Computed properties of CsRbLu2Se4 (P-1)

CsRbLu2Se4 was built from CsRbLu2Se4 (C2/m; itself made from CsLuS2 by substitution) by rearranging the Rb and Cs atoms into a pattern of space group P-1.

VASP relaxed the cell in PBE, with PBE PAW potentials (Se, Rb_sv, Cs_sv, Lu_3), a 450 eV cutoff, Gaussian smearing of 0.02 eV. That geometry also served for the hybrid HSE06@PBE (GPAW). A copy was also relaxed with the machine-learned potential SevenNet-l3i5.

Computing times, on virtual CPUs of a shared server
Method | k-points | One run
PBE (VASP) | 3×3×2 | not given
HSE06@PBE (GPAW) | 2×2×1 | 4.7 min on 8 CPUs
SevenNet-l3i5 | n/a | under 1 s on 1 CPU
One run is the wall time to compute the 24-atom cell from scratch, at fixed geometry with those k-points, plus any analysis of its bands, orbitals and charges, which differs between methods.

The crystal is triclinic, P-1 (No. 2), with a = 8.361 Å, b = 8.529 Å, c = 11.056 Å, α = 95.3°, β = 100.9°, γ = 104.2°. Its sites are Se 2i (0.192, 0.688, 0.0775), 2i (0.477, 0.311, 0.5884), 2i (0.146, 0.315, 0.2584), 2i (0.689, 0.685, 0.0753), 2i (0.640, 0.312, 0.2556), 2i (0.025, 0.684, 0.4078); Rb 2i (0.666, 0.000, 0.6670), 1d (1/2, 0, 0); Cs 1a (0, 0, 0), 2i (0.834, 0.000, 0.3337); Lu 2i (0.417, 0.501, 0.1673), 2i (0.251, 0.500, 0.5008), 2i (0.084, 0.501, 0.8340).

Property | Method and value
Band gap (eV) | PBE gives 1.96, HSE06@PBE gives 2.83
Formation energy (eV/atom) | PBE gives −1.694, SevenNet-l3i5 gives −1.706
Volume per atom (Å³) | PBE gives 30.93, SevenNet-l3i5 gives 31.00
Bulk modulus (GPa) | SevenNet-l3i5 gives 35

In PBE the gap is indirect; the valence edge is mainly Se p; the conduction edge is mainly Lu d. Local-orbital PBEsol in the program CP2K has no result, as it failed a test of convergence.

At 0 K, SevenNet-l3i5 finds no imaginary vibration at the zone centre.